Magnetic moments of Er2Fe12P7 (P-6)

The starting structure is Materials Project mp-1190642.

Method
VASP relaxed the atoms and the lattice in PBE, with PBE PAW potentials (P, Fe_pv, Er_3), a 520 eV cutoff, Gaussian smearing of 0.1 eV and 4×4×7 k-points along the computed cell's own vectors. The spins are collinear and spin–orbit coupling is left out, so no moment has an orbital part. An atom's moment is the part within a sphere round it, so the atoms' moments needn't add up to the cell's. In a test, such moments on V to Ni lay typically 0.2 to 0.4 μB from measured ordered moments. In a test, a search of spin orders like the one below ended with antiparallel spins for three in four known antiferromagnets, and with parallel ones for seven in eight ferromagnets.

Computing times, on virtual CPUs of a shared Intel Xeon server
Method | k-points | Work | Runs | Total CPU time
PBE (VASP) | 4×4×7 | 1 cell of 21 atoms, relaxed | 8 | 24 h
A total includes any relaxation, mostly from another method's geometry, and further runs for band edges, spin states, other properties or references, whose cells and meshes can differ.

The 4f electrons of Er are frozen in the core, as in Er³⁺, so no computed moment includes theirs. By Hund's rules the free ion has 9 μB, from spin and orbit together, and a crystal's field can lower that. The PBE formation energy is against the pure elements, each relaxed by the same method, and has no fitted corrections. In a test on known compounds, such values lay typically 0.05 eV per atom from measured enthalpies, and over 0.18 in one case of ten. It doesn't show whether the crystal is stable against other compounds.

Structure
The crystal is hexagonal, P-6 (No. 174), with a = 8.933 Å, c = 3.630 Å. These and the sites are of the conventional cell, and the computed one has 21 atoms.

Element | Site | Position | Spin moment in PBE, without the 4f electrons of Er (μB)
P | 3j | 0.1145, 0.4117, 0 | −0.01
P | 3k | 0.4022, 0.2893, 1/2 | −0.01
P | 1a | 0, 0, 0 | 0.00
Fe | 3j | 0.0557, 0.6290, 0 | 0.49
Fe | 3j | 0.2752, 0.1192, 0 | 0.47
Fe | 3k | 0.4326, 0.0484, 1/2 | 0.62
Fe | 3k | 0.1196, 0.2151, 1/2 | −1.35
Er | 1e | 2/3, 1/3, 0 | −0.01
Er | 1d | 1/3, 2/3, 1/2 | −0.02

Results
Property | Method and value
Net spin moment of the 21-atom cell, without the 4f electrons of Er | PBE gives 0.76 μB
Formation energy | PBE gives −0.739 eV/atom
Volume | PBE gives 11.95 Å³ per atom

In PBE the state given has antiparallel spins that don't cancel, and no gap or one of under 0.1 eV. Its spins started with sizes of 3 μB on Fe. The crystal was first relaxed from a start with parallel spins, and two other patterns of signs were then tried at that geometry. The lower lay 5 meV per atom of Fe below the first state, so it was relaxed in its turn and is the one given. The first had no atom with a moment of 0.1 μB or more, with a net moment of 0.01 μB for this cell. So small a difference leaves the true order open. The relaxation kept the symmetry of the atoms and their starting spins. Any distortions of under 0.02 Å were then averaged out.